Relaxed structures: K4Cl3Br

In K4Cl3Br, one Br atom in 4 was replaced by S or Te. All runs used one cell of 32 atoms, in which the atoms and the lattice relaxed.

S substituting for Br in K4Cl3Br (R-3m), 1 in 4, spin-polarized, relaxed in PBEsol:
{"group": "R-3m", "cell": {"a": 8.876, "c": 44.179}, "sites": [["Br", "9d", 0, 0.5, 0.5], ["Cl", "3a", 0, 0, 0], ["Cl", "6c", 0, 0, 0.2518], ["Cl", "9e", 0, 0.5, 0], ["Cl", "18h", 0.0009, 0.5004, 0.7477], ["K", "6c", 0, 0, 0.1218], ["K", "6c", 0, 0, 0.3739], ["K", "18h", 0.0004, 0.5002, 0.3739], ["K", "18h", 0.004, 0.502, 0.1218], ["S", "3b", 0, 0, 0.5]]}

Te substituting for Br in K4Cl3Br (R-3m), 1 in 4, spin-polarized, relaxed in PBEsol:
{"group": "R-3m", "cell": {"a": 8.918, "c": 44.646}, "sites": [["Br", "9e", 0, 0.5, 0], ["Cl", "3b", 0, 0, 0.5], ["Cl", "6c", 0, 0, 0.2456], ["Cl", "9d", 0, 0.5, 0.5], ["Cl", "18h", 0.0034, 0.5017, 0.2469], ["K", "6c", 0, 0, 0.126], ["K", "6c", 0, 0, 0.3779], ["K", "18h", 0.0021, 0.501, 0.1269], ["K", "18h", 0.0092, 0.5046, 0.3808], ["Te", "3a", 0, 0, 0]]}
